Relaxed structures: YAgSb2

Films of YAgSb2 with (100) faces were cut to different thicknesses. Each has the bulk's composition, and bare surfaces. Indices refer to the conventional cell of the ordered crystal (P4/nmm). The in-plane lattice was held at the bulk's, and all atoms relaxed.

YAgSb2 (P4/nmm), relaxed in PBEsol (VASP):
{"group": "P4/nmm", "origin": 2, "cell": {"a": 4.292, "c": 10.186}, "sites": [["Ag", "2b", 0.25, 0.75, 0.5], ["Sb", "2a", 0.25, 0.75, 0], ["Sb", "2c", 0.25, 0.25, 0.3158], ["Y", "2c", 0.25, 0.25, 0.7623]]}

The (100) surface of YAgSb2 (P4/nmm), 4.3 Å film, relaxed in PBEsol (VASP):
8
Lattice="4.2916 0 0 0 10.1861 0 0 0 15.1458" pbc="T T F"
Sb 2.146 5.859 5.59
Sb 0 0.424 6.677
Ag 0 4.476 6.755
Y 0 7.565 6.998
Y 2.146 2.621 8.148
Ag 2.146 5.71 8.39
Sb 2.146 9.762 8.469
Sb 0 4.327 9.556

The (100) surface of YAgSb2 (P4/nmm), 6.4 Å film, relaxed in PBEsol (VASP):
12
Lattice="4.2916 0 0 0 10.1861 0 0 0 17.2916" pbc="T T F"
Sb 2.146 6.797 6.234
Sb 0 0.072 6.405
Y 2.146 2.398 6.702
Ag 0 5.161 6.741
Sb 0 3.094 8.646
Ag 2.146 5.28 8.646
Y 0 7.825 8.646
Sb 2.146 10.173 8.646
Y 2.146 2.398 10.589
Ag 0 5.161 10.551
Sb 0 0.072 10.887
Sb 2.146 6.797 11.058

The (100) surface of YAgSb2 (P4/nmm), 8.6 Å film, relaxed in PBEsol (VASP):
16
Lattice="4.2916 0 0 0 10.1861 0 0 0 19.4374" pbc="T T F"
Sb 2.146 6.471 6.197
Sb 0 0.107 6.413
Y 2.146 2.519 6.828
Ag 0 4.981 6.814
Y 0 7.78 8.394
Sb 2.146 0.032 8.555
Ag 2.146 5.088 8.727
Sb 0 3.066 8.854
Sb 2.146 7.12 10.583
Ag 0 5.099 10.71
Sb 0 10.154 10.882
Y 2.146 2.406 11.043
Ag 2.146 5.205 12.624
Y 0 7.667 12.609
Sb 2.146 10.079 13.024
Sb 0 3.715 13.241
